Relaxed structures: NbNi3

In NbNi3, every Ni atom was replaced by Al or Pd. Each began in the structure of NbNi3, and the atoms and the lattice relaxed within its symmetry.

NbNi3 (I4/mmm), relaxed in LDA (Quantum ESPRESSO):
{"group": "I4/mmm", "cell": {"a": 3.556, "c": 7.32}, "sites": [["Nb", "2a", 0, 0, 0], ["Ni", "2b", 0, 0, 0.5], ["Ni", "4d", 0, 0.5, 0.25]]}

NbPd3 (I4/mmm), held on the lattice of NbNi3, relaxed in PBEsol (VASP):
{"group": "I4/mmm", "cell": {"a": 3.589, "c": 7.386}, "sites": [["Nb", "2a", 0, 0, 0], ["Pd", "2b", 0, 0, 0.5], ["Pd", "4d", 0, 0.5, 0.25]]}

NbPd3 (I4/mmm), held on the lattice of NbNi3, relaxed in LDA (Quantum ESPRESSO):
{"group": "I4/mmm", "cell": {"a": 3.556, "c": 7.32}, "sites": [["Nb", "2a", 0, 0, 0], ["Pd", "2b", 0, 0, 0.5], ["Pd", "4d", 0, 0.5, 0.25]]}
